Relaxed structures: BaPdSi3

In BaPdSi3, a fraction x of the Si atoms was replaced by Ge. Every composition used one cell of 10 atoms with 6 of these sites, and the atoms and the lattice relaxed.

BaPdSi3 (Fmm2), relaxed in PBEsol (our DFT code):
{"group": "Fmm2", "cell": {"a": 6.182, "b": 6.192, "c": 10.07}, "sites": [["Ba", "4a", 0, 0, 0.0013], ["Pd", "4a", 0, 0, 0.3559], ["Si", "4a", 0, 0, 0.6108], ["Si", "8b", 0.25, 0.25, 0.2464]]}

BaPdSi3 (Fmm2), relaxed in BLYP (VASP):
{"group": "Fmm2", "cell": {"a": 6.416, "b": 6.425, "c": 10.56}, "sites": [["Ba", "4a", 0, 0, 0.0003], ["Pd", "4a", 0, 0, 0.6497], ["Si", "4a", 0, 0, 0.3819], ["Si", "8b", 0.25, 0.25, 0.2537]]}

BaPdSi3 (Fmm2), relaxed in vdW-DF2 (VASP):
{"group": "Fmm2", "cell": {"a": 6.473, "b": 6.487, "c": 10.627}, "sites": [["Ba", "4a", 0, 0, 0.0012], ["Pd", "4a", 0, 0, 0.649], ["Si", "4a", 0, 0, 0.381], ["Si", "8b", 0.25, 0.25, 0.2541]]}

BaPdSi3 (Fmm2), relaxed in r2SCAN (our DFT code):
{"group": "Fmm2", "cell": {"a": 6.234, "b": 6.246, "c": 10.253}, "sites": [["Ba", "4a", 0, 0, 0.0001], ["Pd", "4a", 0, 0, 0.3534], ["Si", "4a", 0, 0, 0.6147], ["Si", "8b", 0.25, 0.25, 0.2463]]}

BaPdSi2Ge (Fmm2), relaxed in PBEsol (our DFT code):
{"group": "Fmm2", "cell": {"a": 6.245, "b": 6.254, "c": 10.223}, "sites": [["Ba", "4a", 0, 0, 0.0025], ["Ge", "4a", 0, 0, 0.6087], ["Pd", "4a", 0, 0, 0.3506], ["Si", "8b", 0.25, 0.25, 0.2494]]}

BaPdSi2Ge (started in Fmm2), relaxed in BLYP (VASP):
{"group": "I4mm", "cell": {"a": 4.601, "c": 10.739}, "sites": [["Ba", "2a", 0, 0, 0.0013], ["Ge", "2a", 0, 0, 0.6139], ["Pd", "2a", 0, 0, 0.3444], ["Si", "4b", 0, 0.5, 0.2505]]}

BaPdSi2Ge (Fmm2), relaxed in vdW-DF2 (VASP):
{"group": "Fmm2", "cell": {"a": 6.579, "b": 6.588, "c": 10.813}, "sites": [["Ba", "4a", 0, 0, 0.9993], ["Ge", "4a", 0, 0, 0.3855], ["Pd", "4a", 0, 0, 0.6556], ["Si", "8b", 0.25, 0.25, 0.2495]]}

Ba2Pd2Si3Ge3 (C2), relaxed in BLYP (VASP):
{"group": "C2", "cell": {"a": 6.602, "b": 10.511, "c": 6.58, "beta": 90.88}, "sites": [["Ba", "4c", 0.2455, 0.2498, 0.2461], ["Ge", "2a", 0, 0.4978, 0], ["Ge", "2a", 0, 0.9964, 0], ["Ge", "2b", 0, 0.4974, 0.5], ["Pd", "4c", 0.2425, 0.1093, 0.7403], ["Si", "2b", 0, 0.9939, 0.5], ["Si", "4c", 0.238, 0.8589, 0.2614]]}

Ba2Pd2Si3Ge3 (C2), relaxed in vdW-DF2 (VASP):
{"group": "C2", "cell": {"a": 6.689, "b": 10.589, "c": 6.658, "beta": 91.01}, "sites": [["Ba", "4c", 0.244, 0.2487, 0.2449], ["Ge", "2a", 0, 0.4978, 0], ["Ge", "2a", 0, 0.9959, 0], ["Ge", "2b", 0, 0.497, 0.5], ["Pd", "4c", 0.2423, 0.1109, 0.739], ["Si", "2b", 0, 0.9928, 0.5], ["Si", "4c", 0.2348, 0.8593, 0.2643]]}

Ba2Pd2Si3Ge3 (C2), relaxed in r2SCAN (our DFT code):
{"group": "C2", "cell": {"a": 6.391, "b": 10.207, "c": 6.379, "beta": 90.65}, "sites": [["Ba", "4c", 0.2479, 0.2496, 0.2472], ["Ge", "2a", 0, 0.4971, 0], ["Ge", "2a", 0, 0.996, 0], ["Ge", "2b", 0, 0.4967, 0.5], ["Pd", "4c", 0.2436, 0.1092, 0.7426], ["Si", "2b", 0, 0.9949, 0.5], ["Si", "4c", 0.2426, 0.8596, 0.2579]]}

Ba2Pd2Si3Ge3 (C2), relaxed in HISS (our DFT code):
{"group": "C2", "cell": {"a": 6.314, "b": 10.27, "c": 6.311, "beta": 90.96}, "sites": [["Ba", "4c", 0.2476, 0.2504, 0.2472], ["Ge", "2a", 0, 0.4966, 0], ["Ge", "2a", 0, 0.9961, 0], ["Ge", "2b", 0, 0.4969, 0.5], ["Pd", "4c", 0.2436, 0.1097, 0.7426], ["Si", "2b", 0, 0.9935, 0.5], ["Si", "4c", 0.2418, 0.859, 0.2582]]}

Ba2Pd2Si3Ge3 (C2), relaxed in HSE06 (our DFT code):
{"group": "C2", "cell": {"a": 6.345, "b": 10.249, "c": 6.339, "beta": 90.82}, "sites": [["Ba", "4c", 0.2477, 0.2505, 0.2474], ["Ge", "2a", 0, 0.4969, 0], ["Ge", "2a", 0, 0.9964, 0], ["Ge", "2b", 0, 0.4971, 0.5], ["Pd", "4c", 0.2436, 0.1098, 0.7426], ["Si", "2b", 0, 0.9942, 0.5], ["Si", "4c", 0.2422, 0.8581, 0.258]]}

Ba2Pd2SiGe5 (Amm2), relaxed in BLYP (VASP):
{"group": "Amm2", "cell": {"a": 6.664, "b": 6.696, "c": 10.63}, "sites": [["Ba", "2a", 0, 0, 0.9974], ["Ba", "2b", 0.5, 0, 0.5034], ["Ge", "2a", 0, 0, 0.6062], ["Ge", "8f", 0.2577, 0.2437, 0.2479], ["Pd", "2a", 0, 0, 0.3531], ["Pd", "2b", 0.5, 0, 0.8637], ["Si", "2b", 0.5, 0, 0.1061]]}

Ba2Pd2SiGe5 (Amm2), relaxed in vdW-DF2 (VASP):
{"group": "Amm2", "cell": {"a": 6.754, "b": 6.795, "c": 10.718}, "sites": [["Ba", "2a", 0, 0, 0.9956], ["Ba", "2b", 0.5, 0, 0.5029], ["Ge", "2a", 0, 0, 0.6063], ["Ge", "8f", 0.2587, 0.2426, 0.2474], ["Pd", "2a", 0, 0, 0.3537], ["Pd", "2b", 0.5, 0, 0.8664], ["Si", "2b", 0.5, 0, 0.1069]]}

Ba2Pd2SiGe5 (Amm2), relaxed in r2SCAN (our DFT code):
{"group": "Amm2", "cell": {"a": 6.45, "b": 6.46, "c": 10.295}, "sites": [["Ba", "2a", 0, 0, 0.9978], ["Ba", "2b", 0.5, 0, 0.503], ["Ge", "2a", 0, 0, 0.6075], ["Ge", "8f", 0.2573, 0.244, 0.2476], ["Pd", "2a", 0, 0, 0.3541], ["Pd", "2b", 0.5, 0, 0.8617], ["Si", "2b", 0.5, 0, 0.1068]]}

BaPdGe3 (Fmm2), relaxed in PBEsol (our DFT code):
{"group": "Fmm2", "cell": {"a": 6.412, "b": 6.42, "c": 10.269}, "sites": [["Ba", "4a", 0, 0, 0.9978], ["Ge", "4a", 0, 0, 0.3961], ["Ge", "8b", 0.25, 0.25, 0.2506], ["Pd", "4a", 0, 0, 0.6442]]}

BaPdGe3 (Fmm2), relaxed in r2SCAN (our DFT code):
{"group": "Fmm2", "cell": {"a": 6.479, "b": 6.481, "c": 10.387}, "sites": [["Ba", "4a", 0, 0, 0.9987], ["Ge", "4a", 0, 0, 0.3939], ["Ge", "8b", 0.25, 0.25, 0.2506], ["Pd", "4a", 0, 0, 0.6455]]}

BaPdGe3 (Fmm2), relaxed in HSE06 (our DFT code):
{"group": "Fmm2", "cell": {"a": 6.437, "b": 6.447, "c": 10.436}, "sites": [["Ba", "4a", 0, 0, 0.0018], ["Ge", "4a", 0, 0, 0.6048], ["Ge", "8b", 0.25, 0.25, 0.2493], ["Pd", "4a", 0, 0, 0.3555]]}
